Relaxed structures: BaCaPd10

One point defect at a time was put into BaCaPd10: Pd vacancy (site 3 of 5); Pd vacancy (site 4 of 5); Ba interstitial. The perfect cell has 24 atoms. Its lattice was held, and the atoms relaxed.

BaCaPd10 (Pmmm), relaxed in r2SCAN (VASP):
{"group": "Pmmm", "cell": {"a": 4.409, "b": 5.414, "c": 9.388}, "sites": [["Ba", "1a", 0, 0, 0], ["Ca", "1g", 0, 0.5, 0.5], ["Pd", "1d", 0.5, 0, 0.5], ["Pd", "1f", 0.5, 0.5, 0], ["Pd", "2q", 0, 0, 0.3413], ["Pd", "2r", 0, 0.5, 0.1769], ["Pd", "4v", 0.5, 0.2523, 0.2562]]}

BaCaPd10 (Pmmm), relaxed in PBEsol (VASP):
{"group": "Pmmm", "cell": {"a": 4.37, "b": 5.351, "c": 9.277}, "sites": [["Ba", "1a", 0, 0, 0], ["Ca", "1g", 0, 0.5, 0.5], ["Pd", "1d", 0.5, 0, 0.5], ["Pd", "1f", 0.5, 0.5, 0], ["Pd", "2q", 0, 0, 0.3403], ["Pd", "2r", 0, 0.5, 0.1751], ["Pd", "4v", 0.5, 0.252, 0.2555]]}

A neutral Pd vacancy (site 3 of 5) in BaCaPd10 (Pmmm), 24-atom cell, relaxed in r2SCAN (VASP):
{"group": "Fmm2", "cell": {"a": 8.819, "b": 10.827, "c": 18.776}, "sites": [["Ba", "4a", 0, 0, 0.4998], ["Ba", "4a", 0, 0, 0.9939], ["Ca", "8c", 0, 0.2417, 0.7518], ["Pd", "4a", 0, 0, 0.1748], ["Pd", "4a", 0, 0, 0.3279], ["Pd", "4a", 0, 0, 0.6668], ["Pd", "8b", 0.25, 0.25, 0.4998], ["Pd", "8c", 0, 0.2422, 0.4111], ["Pd", "8c", 0, 0.2499, 0.589], ["Pd", "8d", 0.2396, 0, 0.7517], ["Pd", "16e", 0.2439, 0.1254, 0.8713], ["Pd", "16e", 0.2483, 0.126, 0.1289]]}

A neutral Pd vacancy (site 3 of 5) in BaCaPd10 (Pmmm), 24-atom cell, relaxed in PBEsol (VASP):
{"group": "Fmm2", "cell": {"a": 8.741, "b": 10.701, "c": 18.554}, "sites": [["Ba", "4a", 0, 0, 0.4999], ["Ba", "4a", 0, 0, 0.9941], ["Ca", "8c", 0, 0.2419, 0.7518], ["Pd", "4a", 0, 0, 0.1747], ["Pd", "4a", 0, 0, 0.3287], ["Pd", "4a", 0, 0, 0.666], ["Pd", "8b", 0.25, 0.25, 0.4998], ["Pd", "8c", 0, 0.2413, 0.4122], ["Pd", "8c", 0, 0.2492, 0.588], ["Pd", "8d", 0.24, 0, 0.7516], ["Pd", "16e", 0.2436, 0.1253, 0.8716], ["Pd", "16e", 0.2478, 0.1259, 0.1285]]}

A neutral Pd vacancy (site 4 of 5) in BaCaPd10 (Pmmm), 24-atom cell, relaxed in r2SCAN (VASP):
{"group": "Fmm2", "cell": {"a": 8.819, "b": 10.827, "c": 18.776}, "sites": [["Ba", "8c", 0, 0.2413, 0.7465], ["Ca", "4a", 0, 0, 0.5086], ["Ca", "4a", 0, 0, 0.9964], ["Pd", "4a", 0, 0, 0.1578], ["Pd", "4a", 0, 0, 0.3445], ["Pd", "4a", 0, 0, 0.8377], ["Pd", "8b", 0.25, 0.25, 0.0005], ["Pd", "8c", 0, 0.2363, 0.0789], ["Pd", "8c", 0, 0.2449, 0.4199], ["Pd", "8d", 0.2432, 0, 0.2495], ["Pd", "16e", 0.2397, 0.1227, 0.6229], ["Pd", "16e", 0.248, 0.1242, 0.8776]]}

A neutral Pd vacancy (site 4 of 5) in BaCaPd10 (Pmmm), 24-atom cell, relaxed in PBEsol (VASP):
{"group": "Fmm2", "cell": {"a": 8.741, "b": 10.701, "c": 18.554}, "sites": [["Ba", "8c", 0, 0.24, 0.7465], ["Ca", "4a", 0, 0, 0.5065], ["Ca", "4a", 0, 0, 0.9982], ["Pd", "4a", 0, 0, 0.161], ["Pd", "4a", 0, 0, 0.3392], ["Pd", "4a", 0, 0, 0.8394], ["Pd", "8b", 0.25, 0.25, 0.0005], ["Pd", "8c", 0, 0.2372, 0.0796], ["Pd", "8c", 0, 0.2485, 0.4192], ["Pd", "8d", 0.2471, 0, 0.2496], ["Pd", "16e", 0.2406, 0.1228, 0.6233], ["Pd", "16e", 0.2496, 0.1242, 0.3774]]}

A neutral Ba interstitial in BaCaPd10 (Pmmm), 24-atom cell, relaxed in r2SCAN (VASP):
25
Lattice="-4.4095 5.4136 0 -4.4095 -5.4136 0 4.4095 0 9.388" pbc="T T T"
Ba -2.205 0 0.952
Pd -4.409 -2.707 1.649
Pd -4.409 2.707 1.649
Pd -6.614 -1.255 2.218
Pd -6.614 1.255 2.218
Pd -2.205 -1.804 3.017
Pd -2.205 1.804 3.017
Pd -4.37 0 3.113
Pd -0.039 0 3.113
Pd -6.614 0 4.611
Pd -2.205 0 4.728
Ca 0 -2.707 4.785
Ca 0 2.707 4.785
Pd -4.432 0 6.085
Pd 0.023 0 6.085
Pd -2.205 -1.456 6.853
Pd -2.205 1.456 6.853
Pd 2.205 -1.316 6.997
Pd 2.205 1.316 6.997
Pd 0 -2.707 7.74
Pd 0 2.707 7.74
Ba -3.845 0 9.055
Ba -0.565 0 9.055
Pd -2.205 -2.717 9.346
Pd -2.205 2.717 9.346

A neutral Ba interstitial in BaCaPd10 (Pmmm), 24-atom cell, relaxed in PBEsol (VASP):
25
Lattice="-4.3703 5.3507 0 -4.3703 -5.3507 0 4.3703 0 9.2771" pbc="T T T"
Ba -2.185 0 0.709
Pd -4.37 -2.675 1.616
Pd -4.37 2.675 1.616
Pd -6.555 -1.258 2.288
Pd -6.555 1.258 2.288
Pd -2.185 -1.672 2.836
Pd -2.185 1.672 2.836
Pd -4.327 0 3.067
Pd -0.043 0 3.067
Pd -6.555 0 4.601
Ca 0 -2.675 4.692
Pd -2.185 0 4.679
Ca 0 2.675 4.692
Pd -4.386 0 6.058
Pd 0.015 0 6.058
Pd -2.185 -1.425 6.797
Pd -2.185 1.425 6.797
Pd 2.185 -1.308 6.933
Pd 2.185 1.308 6.933
Pd 0 -2.675 7.662
Pd 0 2.675 7.662
Ba -3.755 0 9.017
Ba -0.615 0 9.017
Pd -2.185 -2.647 9.264
Pd -2.185 2.647 9.264
